Relaxed structures: TiTe2

In TiTe2, one Ti atom in 9 was replaced by V or Nb. All runs used one cell of 27 atoms, in which the atoms and the lattice relaxed.

V substituting for Ti in TiTe2 (P-3m1), 1 in 9, spin-polarized, relaxed in r2SCAN+D3(BJ) (VASP):
{"group": "R-3m", "cell": {"a": 11.317, "c": 19.646}, "sites": [["Te", "18h", 0.1104, 0.5552, 0.9145], ["Te", "18h", 0.1104, 0.2209, 0.9133], ["Te", "18h", 0.1107, 0.5553, 0.247], ["Ti", "6c", 0, 0, 0.3327], ["Ti", "18f", 0, 0.3294, 0], ["V", "3a", 0, 0, 0]]}

V substituting for Ti in TiTe2 (P-3m1), 1 in 9, spin-polarized, relaxed in rev-vdW-DF2 (VASP):
{"group": "R-3m", "cell": {"a": 11.227, "c": 19.555}, "sites": [["Te", "18h", 0.1097, 0.2193, 0.9122], ["Te", "18h", 0.1108, 0.5554, 0.9123], ["Te", "18h", 0.1108, 0.5554, 0.2451], ["Ti", "6c", 0, 0, 0.3332], ["Ti", "18f", 0, 0.3311, 0], ["V", "3a", 0, 0, 0]]}

Nb substituting for Ti in TiTe2 (P-3m1), 1 in 9, relaxed in r2SCAN+D3(BJ) (VASP):
{"group": "R-3m", "cell": {"a": 11.296, "c": 19.792}, "sites": [["Nb", "3a", 0, 0, 0], ["Te", "18h", 0.1089, 0.5544, 0.5792], ["Te", "18h", 0.1109, 0.5554, 0.2473], ["Te", "18h", 0.111, 0.5555, 0.9142], ["Ti", "6c", 0, 0, 0.3337], ["Ti", "18f", 0, 0.3325, 0]]}

Nb substituting for Ti in TiTe2 (P-3m1), 1 in 9, relaxed in rev-vdW-DF2 (VASP):
{"group": "R-3m", "cell": {"a": 11.227, "c": 19.651}, "sites": [["Nb", "3a", 0, 0, 0], ["Te", "18h", 0.1091, 0.5545, 0.5772], ["Te", "18h", 0.1107, 0.5553, 0.2454], ["Te", "18h", 0.111, 0.5555, 0.9124], ["Ti", "6c", 0, 0, 0.3338], ["Ti", "18f", 0, 0.3319, 0]]}
